Crystal record: HgSbS3 (P-1)

The starting structure is that of HgPS3 (P-1), with P replaced by Sb.

How was it computed?
We optimised the atoms and lattice with plane-wave PBE+D3(BJ) in VASP, keeping the symmetry. We then ran the hybrid HSE06@PBE (GPAW) on the result. For comparison we relaxed it with the machine-learned potential MACE-MPA-0+D3(BJ).

Computing times, on virtual CPUs of a shared server
Method | k-points | One run
PBE+D3(BJ) (VASP) | 5×5×4 | not given
HSE06@PBE (GPAW) | 3×3×2 | 2.7 min on 4 CPUs
MACE-MPA-0+D3(BJ) | n/a | under 1 s on 1 CPU
One run is the wall time to compute the 10-atom cell from scratch, at fixed geometry with those k-points, plus any analysis of its bands, orbitals and charges, which differs between methods.

The HSE06@PBE k-mesh misses a band edge, which was reached by a step of 0.34 eV along the PBE+D3(BJ) bands. Spin-orbit coupling is left out of the properties listed below, though the crystal holds Hg. The formation energy's elemental references include the S8 molecule. In PBE+D3(BJ), the conduction edge lies off the points of symmetry and was only roughly located, which at times puts the electron mass 10% or more off.

What does the calculation predict?
Property | Method and value
Band gap (eV) | PBE+D3(BJ) gives 0.79, HSE06@PBE gives 1.56
Formation energy (eV/atom) | PBE+D3(BJ) gives −0.066, MACE-MPA-0+D3(BJ) gives −0.079
Volume per atom (Å³) | PBE+D3(BJ) gives 25.57, MACE-MPA-0+D3(BJ) gives 25.19
Bulk modulus (GPa) | MACE-MPA-0+D3(BJ) gives 28
Harmonic-mean electron mass (m_e) | PBE+D3(BJ) gives 0.219

In PBE+D3(BJ) the gap is indirect; the valence edge is mainly S p.

What is known of its stability?
At 0 K, local-orbital LDA in the program CP2K finds no imaginary vibration at the zone centre.

Where are the atoms?
The crystal is triclinic, P-1 (No. 2), with a = 6.471 Å, b = 6.522 Å, c = 7.637 Å, α = 65.8°, β = 73.4°, γ = 61.1°. Its sites are S 2i (0.556, 0.252, 0.293), 2i (0.264, 0.884, 0.146), 2i (0.015, 0.512, 0.248); Sb 2i (0.956, 0.157, 0.305); Hg 2i (0.400, 0.177, 0.699).